Relaxed structures: Ba2SrTi3O9

In Ba2SrTi3O9, every Ti atom was replaced by Zr, Sn or Hf. Each began in the structure of Ba2SrTi3O9, and the atoms and the lattice relaxed within its symmetry.

Ba2SrZr3O9 (Cmmm), relaxed in PBE:
{"group": "Cmmm", "cell": {"a": 5.955, "b": 17.848, "c": 4.209}, "sites": [["Ba", "4j", 0, 0.1661, 0.5], ["O", "2d", 0, 0, 0.5], ["O", "4e", 0.25, 0.25, 0], ["O", "4j", 0, 0.3365, 0.5], ["O", "8p", 0.2477, 0.4178, 0], ["Sr", "2c", 0, 0.5, 0.5], ["Zr", "2a", 0, 0, 0], ["Zr", "4i", 0, 0.3344, 0]]}

Ba2SrSn3O9 (Cmmm), relaxed in PBE:
{"group": "Cmmm", "cell": {"a": 5.876, "b": 17.611, "c": 4.152}, "sites": [["Ba", "4j", 0, 0.1657, 0.5], ["O", "2d", 0, 0, 0.5], ["O", "4e", 0.25, 0.25, 0], ["O", "4j", 0, 0.3368, 0.5], ["O", "8p", 0.246, 0.4184, 0], ["Sn", "2a", 0, 0, 0], ["Sn", "4i", 0, 0.3343, 0], ["Sr", "2c", 0, 0.5, 0.5]]}

Ba2SrHf3O9 (Cmmm), relaxed in PBE:
{"group": "Cmmm", "cell": {"a": 5.925, "b": 17.758, "c": 4.187}, "sites": [["Ba", "4j", 0, 0.1662, 0.5], ["Hf", "2a", 0, 0, 0], ["Hf", "4i", 0, 0.3344, 0], ["O", "2d", 0, 0, 0.5], ["O", "4e", 0.25, 0.25, 0], ["O", "4j", 0, 0.3363, 0.5], ["O", "8p", 0.2476, 0.4178, 0], ["Sr", "2c", 0, 0.5, 0.5]]}

Ba2SrHf3O9 (Cmmm), held on the lattice of Ba2SrTi3O9, relaxed in PBE:
{"group": "Cmmm", "cell": {"a": 5.649, "b": 16.929, "c": 3.991}, "sites": [["Ba", "4j", 0, 0.1659, 0.5], ["Hf", "2a", 0, 0, 0], ["Hf", "4i", 0, 0.3342, 0], ["O", "2d", 0, 0, 0.5], ["O", "4e", 0.25, 0.25, 0], ["O", "4j", 0, 0.3376, 0.5], ["O", "8p", 0.2463, 0.4183, 0], ["Sr", "2c", 0, 0.5, 0.5]]}
